Relaxed structures: BaTiO3

Biaxial strain was applied to BaTiO3 in the (001) plane. Positive strain is tensile. The atoms and the rest of the lattice relaxed, so that the only stress is the imposed one.

BaTiO3 (P4mm), -0.75% biaxial strain in the (001) plane, relaxed in PBE (VASP):
{"group": "P4mm", "cell": {"a": 3.966, "c": 4.291}, "sites": [["Ba", "1b", 0.5, 0.5, 0.5942], ["O", "1a", 0, 0, 0.5343], ["O", "2c", 0, 0.5, 0.0595], ["Ti", "1a", 0, 0, 0.1125]]}

BaTiO3 (P4mm), +0.75% biaxial strain in the (001) plane, relaxed in PBE (VASP):
{"group": "P4mm", "cell": {"a": 4.026, "c": 4.175}, "sites": [["Ba", "1b", 0.5, 0.5, 0.5877], ["O", "1a", 0, 0, 0.5419], ["O", "2c", 0, 0.5, 0.0621], ["Ti", "1a", 0, 0, 0.1062]]}

BaTiO3 (P4mm), +1.5% biaxial strain in the (001) plane, relaxed in PBE (VASP):
{"group": "P4mm", "cell": {"a": 4.056, "c": 4.128}, "sites": [["Ba", "1b", 0.5, 0.5, 0.5854], ["O", "1a", 0, 0, 0.5451], ["O", "2c", 0, 0.5, 0.0631], ["Ti", "1a", 0, 0, 0.1034]]}

BaTiO3 (P4mm), +1.5% biaxial strain in the (001) plane, other dimensions held, relaxed in PBE (VASP):
{"group": "P4mm", "cell": {"a": 4.056, "c": 4.227}, "sites": [["Ba", "1b", 0.5, 0.5, 0.5913], ["O", "1a", 0, 0, 0.5368], ["O", "2c", 0, 0.5, 0.0613], ["Ti", "1a", 0, 0, 0.1093]]}
